Computed properties of SnCd3S2Se2 (R3m)

SnCd3S2Se2 was built from MgPb3S2Se2 (R3m; itself made from PbS by substitution) by replacing Pb by Cd, then replacing Mg by Sn.

The DFT code relaxed the cell in r2SCAN, with the DFT code's soft PAW datasets, plane waves to 500 eV, Gaussian smearing of 0.1 eV. A copy was also relaxed with PBEsol, the machine-learned potential PET-MAD-S 1.6 and the hybrid HSE06.

Computing times, on virtual CPUs of a shared AMD EPYC server
Method | k-points | One run
r2SCAN | 11×11×11 | 4.5 min on 1 CPU
PBEsol | 11×11×11 | 2.4 min on 1 CPU
r2SCAN+rVV10 | 11×11×11 | 88 s on 2 CPUs
HSE06 | 10×10×10 | 96 s on 16 CPUs
HISS | 10×10×10 | 1.8 min on 16 CPUs
PET-MAD-S 1.6 | n/a | under 1 s on 1 CPU
One run is the wall time to compute the 8-atom cell from scratch, at fixed geometry with those k-points, plus any analysis of its bands, orbitals and charges, which differs between methods.

The formation energy's elemental references include the S8 molecule. The density of states is a broadened average over interpolated bands, and can be 20% or more from the value at the Fermi level itself.

The crystal is trigonal (R3m). Its primitive cell in POSCAR format:
SnCd3S2Se2
1.0
4.0036 0 0
2.0018 3.4672 0
0 -2.3115 13.0436
Sn S Se Cd
1 2 2 3
Direct
0.5031 0.9938 0.4907
0.6247 0.7507 0.126
0.8807 0.2385 0.3578
0.1229 0.7542 0.6313
0.3727 0.2547 0.882
0.9966 0.0068 0.0101
0.2522 0.4955 0.2433
0.7471 0.5058 0.7587

At 0 K, PET-MAD-S 1.6 finds no imaginary vibration in a supercell of 32 atoms.

Formation energy (eV/atom): r2SCAN gives −0.623, PBEsol gives −0.503, PET-MAD-S 1.6 gives −0.624, HSE06 gives −0.560
Volume per atom (Å³): r2SCAN gives 22.63, PBEsol gives 21.90, PET-MAD-S 1.6 gives 22.54, HSE06 gives 22.65
Bulk modulus (GPa): PET-MAD-S 1.6 gives 66
Density of states at E_F (states/eV per atom): r2SCAN gives 0.08, PBEsol gives 0.12

It has no band gap in r2SCAN, and the states at the Fermi level are mainly Se p, S p and Sn s.